Computed properties of NiGa2SnO6 (P-6m2)

This crystal was modelled from NiIn2SnO6 (P-6m2; itself made from InFeO3 by substitution) by replacing In by Ga.

How was it computed?
Structure relaxed by PBEsol in the program VASP. Relaxed separately: the machine-learned potential CHGNet 0.3.0.

Computing times, on virtual CPUs of a shared server
Method | k-points | One run
PBEsol (VASP) | 11×11×3 | 87 s on 2 CPUs
r2SCAN (VASP) | 11×11×3 | 8.3 min on 2 CPUs
CHGNet 0.3.0 | n/a | under 1 s on 1 CPU
One run is the wall time to compute the 10-atom cell from scratch, at fixed geometry with those k-points, plus any analysis of its bands, orbitals and charges, which differs between methods.

A machine-learned potential finds that this structure, once disturbed, distorts and gains at least 130 meV per atom. The properties listed below are for a state with no moment on Ni. The density of states is a broadened average over interpolated bands, and can be 20% or more from the value at the Fermi level itself.

Where are the atoms?
The crystal is hexagonal (P-6m2). Its primitive cell in fractional coordinates:
a, b, c = 3.353, 3.353, 11.353 Å; α, β, γ = 90°, 90°, 120°
O 0.6667 0.3333 0.5
O 0.6667 0.3333 0
O 0.3333 0.6667 0.1832
O 0 0 0.663
O 0.3333 0.6667 0.8168
O 0 0 0.337
Ni 0 0 0.5
Ga 0.6667 0.3333 0.2787
Ga 0.6667 0.3333 0.7213
Sn 0.3333 0.6667 0

What does the calculation predict?
Property | Method and value
Formation energy (eV/atom) | PBEsol gives −1.348
Volume per atom (Å³) | PBEsol gives 11.05, CHGNet 0.3.0 gives 11.78
Density of states at E_F (states/eV per atom) | PBEsol gives 0.11

It has no band gap in PBEsol, and the states at the Fermi level are mainly Ni d and O p.

What is known of its stability?
At 0 K, CHGNet 0.3.0 finds it unstable against strain.